Crystal record: TiMo2Ni (R-3m)

This crystal was built from NbMo2Ni (R-3m; itself made from Mo by substitution) by replacing Nb by Ti.

How was it computed?
Structure relaxed by r2SCAN in our DFT code. Also run on that structure: the hybrid HSE06 (our DFT code) and RPA@r2SCAN (VASP). Relaxed separately: PBEsol (our DFT code).

Computing times, on virtual CPUs of a shared AMD EPYC server
Method | k-points | One run
r2SCAN (our DFT code) | 16×16×16 | 85 s on 1 CPU
r2SCAN (VASP) | 16×16×16 | not given
PBEsol (our DFT code) | 16×16×16 | 64 s on 1 CPU
r2SCAN-L (VASP) | 16×16×16 | not given
r2SCAN+rVV10 (our DFT code) | 16×16×16 | 54 s on 1 CPU
HSE06 (our DFT code) | 13×13×13 | 42 s on 12 CPUs
HSEsol (our DFT code) | 13×13×13 | 31 s on 12 CPUs
RPA@r2SCAN (VASP) | n/a | not given
One run is the wall time to compute the 4-atom cell from scratch, at fixed geometry with those k-points, plus any analysis of its bands, orbitals and charges, which differs between methods. The RPA's time for a cell covers about twenty starts of its program, on the primitive cell and several k-meshes, which count as one run.

A machine-learned potential finds that this structure, once disturbed, distorts and gains at least 243 meV per atom. The properties listed below are for a state with no moment on Ni. The RPA's numerical error is about 5 meV per atom in a crystal with a clear gap and 15 in one without, or at times three times that, so it doesn't resolve smaller differences. Its formation energies count from magnetic elements whose own energies can be 0.1 to 0.2 eV per atom off. The Fermi velocity is from interpolated bands, which at times puts it 10 to 20% too low. HSE06 tends to make a metal's bands too wide and its moments too large, so a GGA is often nearer to measurement. The density of states is a broadened average over interpolated bands, and can be 20% or more from the value at the Fermi level itself.

Where are the atoms?
Trigonal, R-3m (No. 166, hexagonal axes), with a = 2.718 Å, c = 27.683 Å
Ni 3a (0, 0, 0)
Ti 3b (0, 0, 1/2)
Mo 6c (0, 0, 0.2564)

What is known of its stability?
At 0 K, PBEsol finds it unstable, with imaginary vibration at the zone centre (down to 85i cm⁻¹). In r2SCAN it is unstable against its elements.

What does the calculation predict?
Property | r2SCAN | HSE06 | PBEsol | RPA@r2SCAN
Formation energy (eV/atom) | 0.276 | n/a | 0.220 | 0.265
Volume per atom (Å³) | 14.76 | n/a | 14.45 | n/a
Density of states at E_F (states/eV per atom) | 1.24 | 0.85 | 1.28 | n/a
Highest phonon at Γ (cm⁻¹) | n/a | n/a | 269 | n/a
Mean Fermi velocity (10⁵ m/s) | 2.7 | 3.4 | 2.7 | n/a

It has no band gap in r2SCAN, and the states at the Fermi level are mainly Mo d and Ti d. It has none in HSE06 or HSEsol either.